Relaxed structures: Ca3Al4Sn2

In Ca3Al4Sn2, every Sn atom was replaced by Zn, Ga or Cd. Each began in the structure of Ca3Al4Sn2, and the atoms and the lattice relaxed within its symmetry.

Ca3Al4Sn2 (P-62m), relaxed in r2SCAN (our DFT code):
{"group": "P-62m", "cell": {"a": 7.372, "c": 4.545}, "sites": [["Al", "1a", 0, 0, 0], ["Al", "3g", 0, 0.7719, 0.5], ["Ca", "3f", 0, 0.4142, 0], ["Sn", "2d", "1/3", "2/3", 0.5]]}

Ca3Al4Sn2 (P-62m), relaxed in PBEsol (our DFT code):
{"group": "P-62m", "cell": {"a": 7.316, "c": 4.505}, "sites": [["Al", "1a", 0, 0, 0], ["Al", "3g", 0, 0.7696, 0.5], ["Ca", "3f", 0, 0.4136, 0], ["Sn", "2d", "1/3", "2/3", 0.5]]}

Ca3Al4Sn2 (P-62m), relaxed in r2SCAN+rVV10 (VASP):
{"group": "P-62m", "cell": {"a": 7.364, "c": 4.535}, "sites": [["Al", "1a", 0, 0, 0], ["Al", "3g", 0, 0.7723, 0.5], ["Ca", "3f", 0, 0.4145, 0], ["Sn", "2d", "1/3", "2/3", 0.5]]}

Ca3Al4Sn2 (P-62m), relaxed in SCAN+rVV10 (VASP):
{"group": "P-62m", "cell": {"a": 7.344, "c": 4.519}, "sites": [["Al", "1a", 0, 0, 0], ["Al", "3g", 0, 0.7703, 0.5], ["Ca", "3f", 0, 0.4144, 0], ["Sn", "2d", "1/3", "2/3", 0.5]]}

Ca3Al4Zn2 (P-62m), relaxed in PBEsol (our DFT code):
{"group": "P-62m", "cell": {"a": 7.212, "c": 4.218}, "sites": [["Al", "1a", 0, 0, 0], ["Al", "3g", 0, 0.7562, 0.5], ["Ca", "3f", 0, 0.4208, 0], ["Zn", "2d", "1/3", "2/3", 0.5]]}

Ca3Al4Zn2 (P-62m), relaxed in r2SCAN+rVV10 (VASP):
{"group": "P-62m", "cell": {"a": 7.262, "c": 4.229}, "sites": [["Al", "1a", 0, 0, 0], ["Al", "3g", 0, 0.7588, 0.5], ["Ca", "3f", 0, 0.4214, 0], ["Zn", "2d", "1/3", "2/3", 0.5]]}

Ca3Al4Zn2 (P-62m), relaxed in SCAN+rVV10 (VASP):
{"group": "P-62m", "cell": {"a": 7.299, "c": 4.168}, "sites": [["Al", "1a", 0, 0, 0], ["Al", "3g", 0, 0.7557, 0.5], ["Ca", "3f", 0, 0.4197, 0], ["Zn", "2d", "1/3", "2/3", 0.5]]}

Ca3Al4Ga2 (P-62m), relaxed in PBEsol (our DFT code):
{"group": "P-62m", "cell": {"a": 7.02, "c": 4.474}, "sites": [["Al", "1a", 0, 0, 0], ["Al", "3g", 0, 0.7569, 0.5], ["Ca", "3f", 0, 0.431, 0], ["Ga", "2d", "1/3", "2/3", 0.5]]}

Ca3Al4Ga2 (P-62m), relaxed in r2SCAN+rVV10 (VASP):
{"group": "P-62m", "cell": {"a": 7.042, "c": 4.507}, "sites": [["Al", "1a", 0, 0, 0], ["Al", "3g", 0, 0.7576, 0.5], ["Ca", "3f", 0, 0.4325, 0], ["Ga", "2d", "1/3", "2/3", 0.5]]}

Ca3Al4Ga2 (P-62m), relaxed in SCAN+rVV10 (VASP):
{"group": "P-62m", "cell": {"a": 7.071, "c": 4.45}, "sites": [["Al", "1a", 0, 0, 0], ["Al", "3g", 0, 0.7533, 0.5], ["Ca", "3f", 0, 0.4285, 0], ["Ga", "2d", "1/3", "2/3", 0.5]]}

Ca3Al4Cd2 (P-62m), relaxed in PBEsol (our DFT code):
{"group": "P-62m", "cell": {"a": 7.598, "c": 4.101}, "sites": [["Al", "1a", 0, 0, 0], ["Al", "3g", 0, 0.7612, 0.5], ["Ca", "3f", 0, 0.406, 0], ["Cd", "2d", "1/3", "2/3", 0.5]]}

Ca3Al4Cd2 (P-62m), relaxed in r2SCAN+rVV10 (VASP):
{"group": "P-62m", "cell": {"a": 7.643, "c": 4.126}, "sites": [["Al", "1a", 0, 0, 0], ["Al", "3g", 0, 0.7652, 0.5], ["Ca", "3f", 0, 0.4075, 0], ["Cd", "2d", "1/3", "2/3", 0.5]]}

Ca3Al4Cd2 (P-62m), relaxed in SCAN+rVV10 (VASP):
{"group": "P-62m", "cell": {"a": 7.63, "c": 4.108}, "sites": [["Al", "1a", 0, 0, 0], ["Al", "3g", 0, 0.7624, 0.5], ["Ca", "3f", 0, 0.4071, 0], ["Cd", "2d", "1/3", "2/3", 0.5]]}

Ca3Al4Zn2 (P-62m), held on the lattice of Ca3Al4Sn2, relaxed in r2SCAN (our DFT code):
{"group": "P-62m", "cell": {"a": 7.372, "c": 4.545}, "sites": [["Al", "1a", 0, 0, 0], ["Al", "3g", 0, 0.7661, 0.5], ["Ca", "3f", 0, 0.4251, 0], ["Zn", "2d", "1/3", "2/3", 0.5]]}

Ca3Al4Zn2 (P-62m), held on the lattice of Ca3Al4Sn2, relaxed in PBEsol (our DFT code):
{"group": "P-62m", "cell": {"a": 7.316, "c": 4.505}, "sites": [["Al", "1a", 0, 0, 0], ["Al", "3g", 0, 0.7627, 0.5], ["Ca", "3f", 0, 0.4244, 0], ["Zn", "2d", "1/3", "2/3", 0.5]]}

Ca3Al4Zn2 (P-62m), held on the lattice of Ca3Al4Sn2, relaxed in r2SCAN+rVV10 (VASP):
{"group": "P-62m", "cell": {"a": 7.363, "c": 4.536}, "sites": [["Al", "1a", 0, 0, 0], ["Al", "3g", 0, 0.766, 0.5], ["Ca", "3f", 0, 0.4254, 0], ["Zn", "2d", "1/3", "2/3", 0.5]]}

Ca3Al4Zn2 (P-62m), held on the lattice of Ca3Al4Sn2, relaxed in SCAN+rVV10 (VASP):
{"group": "P-62m", "cell": {"a": 7.347, "c": 4.517}, "sites": [["Al", "1a", 0, 0, 0], ["Al", "3g", 0, 0.7607, 0.5], ["Ca", "3f", 0, 0.4249, 0], ["Zn", "2d", "1/3", "2/3", 0.5]]}
